Relaxed structures: Al2PAs

Biaxial strain was applied to Al2PAs in the (0001) plane. Positive strain is tensile. The atoms and the rest of the lattice relaxed, so that the only stress is the imposed one.

Al2PAs (P3m1), +1.2% biaxial strain in the (0001) plane, relaxed in PBEsol (Quantum ESPRESSO):
{"group": "P3m1", "cell": {"a": 3.979, "c": 6.423}, "sites": [["Al", "1a", 0, 0, 0.5068], ["Al", "1c", "2/3", "1/3", 0.9909], ["As", "1c", "2/3", "1/3", 0.375], ["P", "1a", 0, 0, 0.8772]]}

Al2PAs (P3m1), +1.2% biaxial strain in the (0001) plane, relaxed in LDA (GPAW):
{"group": "P3m1", "cell": {"a": 3.952, "c": 6.381}, "sites": [["Al", "1a", 0, 0, 0.5064], ["Al", "1c", "2/3", "1/3", 0.9914], ["As", "1c", "2/3", "1/3", 0.375], ["P", "1a", 0, 0, 0.8772]]}

Al2PAs (P3m1), +2.4% biaxial strain in the (0001) plane, relaxed in PBEsol (Quantum ESPRESSO):
{"group": "P3m1", "cell": {"a": 4.026, "c": 6.386}, "sites": [["Al", "1a", 0, 0, 0.5055], ["Al", "1c", "2/3", "1/3", 0.9897], ["As", "1c", "2/3", "1/3", 0.3764], ["P", "1a", 0, 0, 0.8784]]}

Al2PAs (P3m1), +2.4% biaxial strain in the (0001) plane, relaxed in LDA (GPAW):
{"group": "P3m1", "cell": {"a": 3.999, "c": 6.344}, "sites": [["Al", "1a", 0, 0, 0.5051], ["Al", "1c", "2/3", "1/3", 0.9901], ["As", "1c", "2/3", "1/3", 0.3765], ["P", "1a", 0, 0, 0.8784]]}

Al2PAs (P3m1), +3.6% biaxial strain in the (0001) plane, relaxed in PBEsol (Quantum ESPRESSO):
{"group": "P3m1", "cell": {"a": 4.073, "c": 6.351}, "sites": [["Al", "1a", 0, 0, 0.5042], ["Al", "1c", "2/3", "1/3", 0.9884], ["As", "1c", "2/3", "1/3", 0.3778], ["P", "1a", 0, 0, 0.8795]]}

Al2PAs (P3m1), +3.6% biaxial strain in the (0001) plane, relaxed in LDA (GPAW):
{"group": "P3m1", "cell": {"a": 4.046, "c": 6.309}, "sites": [["Al", "1a", 0, 0, 0.5038], ["Al", "1c", "2/3", "1/3", 0.9889], ["As", "1c", "2/3", "1/3", 0.3779], ["P", "1a", 0, 0, 0.8794]]}

Al2PAs (P3m1), +3.6% biaxial strain in the (0001) plane, other dimensions held, relaxed in PBEsol (Quantum ESPRESSO):
{"group": "P3m1", "cell": {"a": 4.073, "c": 6.461}, "sites": [["Al", "1a", 0, 0, 0.5055], ["Al", "1c", "2/3", "1/3", 0.9901], ["As", "1c", "2/3", "1/3", 0.3766], ["P", "1a", 0, 0, 0.8778]]}

Al2PAs (P3m1), +3.6% biaxial strain in the (0001) plane, other dimensions held, relaxed in LDA (GPAW):
{"group": "P3m1", "cell": {"a": 4.046, "c": 6.42}, "sites": [["Al", "1a", 0, 0, 0.5051], ["Al", "1c", "2/3", "1/3", 0.9905], ["As", "1c", "2/3", "1/3", 0.3766], ["P", "1a", 0, 0, 0.8778]]}
